Relaxed structures: NbRhPtZn

One point defect at a time was put into NbRhPtZn: Rh-on-Zn antisite; Zn-on-Pt antisite; H interstitial. The perfect cell has 32 atoms. Its lattice was held, and the atoms relaxed.

NbRhPtZn (I-4m2), relaxed in PBEsol:
{"group": "I-4m2", "cell": {"a": 3.945, "c": 7.524}, "sites": [["Nb", "2a", 0, 0, 0], ["Pt", "2c", 0, 0.5, 0.25], ["Rh", "2d", 0, 0.5, 0.75], ["Zn", "2b", 0, 0, 0.5]]}

A neutral Rh-on-Zn antisite in NbRhPtZn (I-4m2), 32-atom cell, relaxed in r2SCAN:
{"group": "I-4m2", "cell": {"a": 7.959, "c": 15.05}, "sites": [["Nb", "2c", 0, 0.5, 0.25], ["Nb", "2d", 0, 0.5, 0.75], ["Nb", "4e", 0, 0, 0.2445], ["Nb", "8g", 0.2394, 0.2394, 0.5], ["Pt", "8i", 0, 0.2499, 0.8783], ["Pt", "8i", 0, 0.2503, 0.3712], ["Rh", "2b", 0, 0, 0.5], ["Rh", "8i", 0, 0.2497, 0.1235], ["Rh", "8i", 0, 0.2511, 0.629], ["Zn", "2a", 0, 0, 0], ["Zn", "4f", 0, 0.5, 0.0005], ["Zn", "8h", 0.2496, 0.2504, 0.75]]}

A neutral Rh-on-Zn antisite in NbRhPtZn (I-4m2), 32-atom cell, relaxed in PBEsol:
{"group": "I-4m2", "cell": {"a": 7.891, "c": 15.049}, "sites": [["Nb", "2c", 0, 0.5, 0.25], ["Nb", "2d", 0, 0.5, 0.75], ["Nb", "4e", 0, 0, 0.2449], ["Nb", "8g", 0.2402, 0.2402, 0.5], ["Pt", "8i", 0, 0.25, 0.8779], ["Pt", "8i", 0, 0.25, 0.3717], ["Rh", "2b", 0, 0, 0.5], ["Rh", "8i", 0, 0.2498, 0.1237], ["Rh", "8i", 0, 0.2508, 0.6284], ["Zn", "2a", 0, 0, 0], ["Zn", "4f", 0, 0.5, 0.0005], ["Zn", "8h", 0.2497, 0.2503, 0.75]]}

A neutral Zn-on-Pt antisite in NbRhPtZn (I-4m2), 32-atom cell, relaxed in r2SCAN:
{"group": "I-4m2", "cell": {"a": 7.959, "c": 15.05}, "sites": [["Nb", "8i", 0, 0.2447, 0.1266], ["Nb", "8i", 0, 0.2512, 0.6235], ["Pt", "2d", 0, 0.5, 0.75], ["Pt", "4e", 0, 0, 0.2524], ["Pt", "8g", 0.2498, 0.2498, 0], ["Rh", "2a", 0, 0, 0], ["Rh", "2b", 0, 0, 0.5], ["Rh", "4f", 0, 0.5, 0.0038], ["Rh", "8h", 0.2494, 0.2506, 0.25], ["Zn", "2c", 0, 0.5, 0.25], ["Zn", "8i", 0, 0.2521, 0.8757], ["Zn", "8i", 0, 0.2536, 0.3732]]}

A neutral Zn-on-Pt antisite in NbRhPtZn (I-4m2), 32-atom cell, relaxed in PBEsol:
{"group": "I-4m2", "cell": {"a": 7.891, "c": 15.049}, "sites": [["Nb", "8i", 0, 0.2448, 0.1265], ["Nb", "8i", 0, 0.2509, 0.6236], ["Pt", "2d", 0, 0.5, 0.75], ["Pt", "4e", 0, 0, 0.2522], ["Pt", "8g", 0.2497, 0.2497, 0], ["Rh", "2a", 0, 0, 0], ["Rh", "2b", 0, 0, 0.5], ["Rh", "4f", 0, 0.5, 0.0034], ["Rh", "8h", 0.2494, 0.2506, 0.25], ["Zn", "2c", 0, 0.5, 0.25], ["Zn", "8i", 0, 0.2522, 0.8756], ["Zn", "8i", 0, 0.2535, 0.3734]]}

A neutral H interstitial in NbRhPtZn (I-4m2), 32-atom cell, relaxed in r2SCAN:
33
Lattice="-7.9587 0 0 0 7.9587 0 3.9793 3.9793 -7.5248" pbc="T T T"
H 2.05 7.959 -7.346
Rh -1.929 3.979 -5.652
Rh 2.05 3.979 -5.635
Pt -3.912 5.97 -5.643
Pt 0.054 5.97 -5.643
Rh -1.929 7.959 -5.644
Rh 2.05 7.959 -5.591
Pt -3.912 9.947 -5.643
Pt 0.054 9.947 -5.643
Nb -1.929 1.994 -3.765
Zn -3.923 3.979 -3.776
Zn 0.065 3.979 -3.776
Nb -5.909 5.972 -3.768
Nb -1.929 5.965 -3.765
Zn -3.912 7.959 -3.762
Zn 0.054 7.959 -3.762
Nb -5.909 9.945 -3.768
Rh -3.923 1.992 -1.894
Rh 0.065 1.992 -1.894
Pt -5.909 3.979 -1.903
Pt -1.929 3.979 -1.926
Rh -3.923 5.967 -1.894
Rh 0.065 5.967 -1.894
Pt -5.909 7.959 -1.883
Pt -1.929 7.959 -1.901
Zn -1.929 1.928 -0.007
Zn -5.909 1.979 -0.007
Nb -7.852 3.979 -0.009
Nb -3.965 3.979 -0.009
Zn -5.909 5.979 -0.007
Zn -1.929 6.03 -0.007
Nb -7.891 7.959 -0.005
Nb -3.927 7.959 -0.005

A neutral H interstitial in NbRhPtZn (I-4m2), 32-atom cell, relaxed in PBEsol:
33
Lattice="-7.8908 0 0 0 7.8908 0 3.9454 3.9454 -7.5243" pbc="T T T"
H 2.032 7.891 -7.367
Rh -1.913 3.945 -5.65
Rh 2.032 3.945 -5.635
Pt -3.879 5.919 -5.641
Pt 0.053 5.919 -5.641
Rh -1.913 7.891 -5.641
Rh 2.032 7.891 -5.598
Pt -3.879 9.862 -5.641
Pt 0.053 9.862 -5.641
Nb -1.913 1.977 -3.763
Zn -3.889 3.945 -3.774
Zn 0.063 3.945 -3.774
Nb -5.858 5.921 -3.768
Nb -1.913 5.914 -3.763
Zn -3.879 7.891 -3.762
Zn 0.054 7.891 -3.762
Nb -5.858 9.86 -3.768
Rh -3.89 1.975 -1.893
Rh 0.064 1.975 -1.893
Pt -5.858 3.945 -1.904
Pt -1.913 3.945 -1.919
Rh -3.89 5.916 -1.893
Rh 0.064 5.916 -1.893
Pt -5.858 7.891 -1.885
Pt -1.913 7.891 -1.899
Zn -1.913 1.913 -0.005
Zn -5.858 1.961 -0.006
Nb -7.781 3.945 -0.008
Nb -3.935 3.945 -0.008
Zn -5.858 5.93 -0.006
Zn -1.913 5.977 -0.005
Nb -7.824 7.891 -0.004
Nb -3.893 7.891 -0.004
